Crystal record: Pt2HgS3 (P-3m1)

Pt2HgS3 was derived from Pt2HgSe3 (P-3m1) by replacing Se by S.

How was it computed?
r2SCAN: meta-GGA DFT (VASP), gave the structure
PBEsol: plane-wave DFT (Quantum ESPRESSO), relaxed for itself
MACE-MPA-0: machine-learned potential, relaxed for itself

Computing times, on virtual CPUs of a shared server
Method | k-points | One run
r2SCAN (VASP) | 5×5×7 | not given
r2SCAN (GPAW) | 5×5×7 | 19 min on 8 CPUs
PBEsol (Quantum ESPRESSO) | 5×5×7 | not given
LAK (VASP) | 5×5×7 | not given
MACE-MPA-0 | n/a | under 1 s on 1 CPU
One run is the wall time to compute the 12-atom cell from scratch, at fixed geometry with those k-points, plus any analysis of its bands, orbitals and charges, which differs between methods.

The formation energy's elemental references include the S8 molecule.

Where are the atoms?
The crystal is trigonal (P-3m1). Its primitive cell in extended XYZ format, in Å:
12
Lattice="7.1242 0 0 -3.5621 6.1697 0 0 0 5.3205" pbc="T T T"
S 3.562 4.039 4.128
S 5.279 1.066 4.128
S 1.846 1.066 4.128
S 0 2.131 1.192
S -1.716 5.104 1.192
S 1.716 5.104 1.192
Pt 0 0 0
Pt 1.781 3.085 0
Pt -1.781 3.085 0
Pt 3.562 0 0
Hg 0 4.113 3.332
Hg 3.562 2.057 1.989

What is known of its stability?
At 0 K, MACE-MPA-0 finds no imaginary vibration in a supercell of 24 atoms.

What does the calculation predict?
Formation energy (eV/atom): r2SCAN gives −0.448, PBEsol gives −0.419, MACE-MPA-0 gives −0.348
Volume per atom (Å³): r2SCAN gives 19.49, PBEsol gives 18.71, MACE-MPA-0 gives 20.35
Bulk modulus (GPa): MACE-MPA-0 gives 55

It has no band gap in r2SCAN.